Relaxed structures: ZrO2

The outermost plane of Zr on both faces of a (001) film of ZrO2 was replaced by Ge, Sn or Hf. The film has 15 atoms in its cell. They relaxed, at the in-plane lattice that an earlier step gave it.

A (001) film of ZrO2, about 8 Å thick, relaxed in PBEsol (VASP):
15
Lattice="4.8537 0 0 0 4.8537 0 0 0 19.4862" pbc="T T F"
O 1.017 1.017 6.529
O 3.837 3.837 6.529
Zr 2.427 2.427 6.691
Zr 0 0 7.984
O 3.366 1.487 8.125
O 1.487 3.366 8.125
O 0.948 0.948 9.743
Zr 2.427 2.427 9.743
O 3.906 3.906 9.743
O 3.366 1.487 11.361
O 1.487 3.366 11.361
Zr 0 0 11.502
Zr 2.427 2.427 12.795
O 1.017 1.017 12.957
O 3.837 3.837 12.957

A (001) film of ZrO2, about 8 Å thick, with Ge for the outermost Zr, relaxed in PBEsol (VASP):
15
Lattice="4.8537 0 0 0 4.8537 0 0 0 19.4276" pbc="T T F"
O 1.197 1.197 6.6
O 3.657 3.657 6.6
Ge 2.427 2.427 6.909
Zr 0 0 7.972
O 3.388 1.465 8.138
O 1.465 3.388 8.138
O 0.916 0.916 9.714
Zr 2.427 2.427 9.714
O 3.937 3.937 9.714
O 3.388 1.465 11.289
O 1.465 3.388 11.289
Zr 0 0 11.456
Ge 2.427 2.427 12.518
O 1.197 1.197 12.827
O 3.657 3.657 12.827

A (001) film of ZrO2, about 8 Å thick, with Sn for the outermost Zr, relaxed in PBEsol (VASP):
15
Lattice="4.8537 0 0 0 4.8537 0 0 0 19.4276" pbc="T T F"
O 1.059 1.059 6.479
O 3.795 3.795 6.479
Sn 2.427 2.427 6.68
Zr 0 0 8.002
O 3.4 1.454 8.153
O 1.454 3.4 8.153
O 0.929 0.929 9.714
Zr 2.427 2.427 9.714
O 3.925 3.925 9.714
O 3.4 1.454 11.274
O 1.454 3.4 11.274
Zr 0 0 11.425
Sn 2.427 2.427 12.748
O 1.059 1.059 12.949
O 3.795 3.795 12.949

A (001) film of ZrO2, about 8 Å thick, with Hf for the outermost Zr, relaxed in PBEsol (VASP):
15
Lattice="4.8537 0 0 0 4.8537 0 0 0 19.4276" pbc="T T F"
O 1.026 1.026 6.505
O 3.827 3.827 6.505
Hf 2.427 2.427 6.69
Zr 0 0 7.941
O 3.364 1.489 8.089
O 1.489 3.364 8.089
O 0.948 0.948 9.714
Zr 2.427 2.427 9.714
O 3.906 3.906 9.714
O 3.364 1.489 11.339
O 1.489 3.364 11.339
Zr 0 0 11.487
Hf 2.427 2.427 12.738
O 1.026 1.026 12.923
O 3.827 3.827 12.923
